Computed properties of TaTiGe2Si2 (F222)

This crystal was built from ZrTiGe2Si2 (F222; itself made from TiSi2 by substitution) by replacing Zr by Ta.

PBE: plane-wave DFT (our DFT code), gave the structure
MACE-MPA-0: machine-learned potential, relaxed for itself

Computing times, on virtual CPUs of a shared Intel Xeon (Granite Rapids) server
Method | k-points | One run
PBE (our DFT code) | 9×9×9 | 2.3 min on 1 CPU
LAK (VASP) | 9×9×9 | not given
MACE-MPA-0 | n/a | under 1 s on 1 CPU
One run is the wall time to compute the 6-atom cell from scratch, at fixed geometry with those k-points, plus any analysis of its bands, orbitals and charges, which differs between methods.

The density of states is a broadened average over interpolated bands, and can be 20% or more from the value at the Fermi level itself.

The crystal is orthorhombic (F222). Its primitive cell in extended XYZ format, in Å:
6
Lattice="0 4.2693 4.3638 2.4696 0 4.3638 2.4696 4.2693 0" pbc="T T T"
Si 2.47 7.21 4.364
Si 2.47 1.329 4.364
Ti 2.47 4.269 4.364
Ge 1.235 0.745 2.182
Ge 1.235 3.524 2.182
Ta 3.704 6.404 6.546

Property | PBE | MACE-MPA-0
Formation energy (eV/atom) | −0.397 | −0.397
Volume per atom (Å³) | 15.34 | 15.23
Bulk modulus (GPa) | 144 | 170
Density of states at E_F (states/eV per atom) | 0.30 | n/a
Shear modulus (GPa) | 103 | 118
Highest phonon at Γ (cm⁻¹) | 357 | 327

It has no band gap in PBE, and the states at the Fermi level are mainly Ti d and Ta d.

At 0 K, PBE finds no imaginary vibration at the zone centre.